Computed properties of Mn2FePd (P4/mmm)

Mn2FePd was modelled from Mn2FeNi (P4/mmm; itself made from NiMn by substitution) by replacing Ni by Pd.

Quantum ESPRESSO relaxed the cell in PBEsol, with GBRV 1.5 ultrasoft PBEsol pseudopotentials, cutoffs of 45 Ry for the orbitals and 360 Ry for the density, and Gaussian smearing of 0.1 eV. That geometry also served for TPSS (VASP). A copy was also relaxed with the machine-learned potential SevenNet-l3i5.

Computing times, on virtual CPUs of a shared server
Method | k-points | One run
PBEsol (Quantum ESPRESSO) | 14×14×7 | 91 s on 8 CPUs
TPSS (VASP) | 14×14×7 | not given
SevenNet-l3i5 | n/a | under 1 s on 1 CPU
One run is the wall time to compute the 4-atom cell from scratch, at fixed geometry with those k-points, plus any analysis of its bands, orbitals and charges, which differs between methods.

The density of states is a broadened average over interpolated bands, and can be 20% or more from the value at the Fermi level itself. The formation energy's elemental references include antiferromagnetic fcc Mn. The Fermi velocity is from interpolated bands, which at times puts it 10 to 20% too low. Bulk Mn2FePd was computed with parallel spins. At its relaxed geometry under PBEsol, the lower of two antiparallel starts ends within 15 meV per magnetic atom, so the true order is left open.

The crystal is tetragonal, P4/mmm (No. 123), with a = 2.892 Å, c = 5.983 Å. Its sites are Mn 2g (0, 0, 0.275); Fe 1d (1/2, 1/2, 1/2); Pd 1c (1/2, 1/2, 0).

Property | PBEsol | SevenNet-l3i5 | TPSS
Formation energy (eV/atom) | 0.079 | −0.053 | n/a
Spin moment per atom (μB) | 1.97 | n/a | 1.98
Volume per atom (Å³) | 12.51 | 13.79 | n/a
Bulk modulus (GPa) | n/a | 179 | n/a
Density of states at E_F (states/eV per atom) | 0.72 | n/a | 0.64
Mean Fermi velocity (10⁵ m/s) | 2.7 | n/a | 2.9

It has no band gap in PBEsol, and the states at the Fermi level are mainly Mn d and Fe d.

At 0 K, SevenNet-l3i5 finds it unstable, with imaginary vibration in a supercell of 16 atoms (down to 166i cm⁻¹). In PBEsol it is unstable against its elements.